Relaxed structures: InGaAs2

In InGaAs2, every Ga atom was replaced by B or Ti. Each began in the structure of InGaAs2, and the atoms and the lattice relaxed within its symmetry.

InBAs2 (P3m1), relaxed in PBE (Quantum ESPRESSO):
{"group": "P3m1", "cell": {"a": 3.829, "c": 6.652}, "sites": [["As", "1a", 0, 0, 0.3192], ["As", "1b", "1/3", "2/3", 0.9116], ["B", "1a", 0, 0, 0.0066], ["In", "1b", "1/3", "2/3", 0.5135]]}
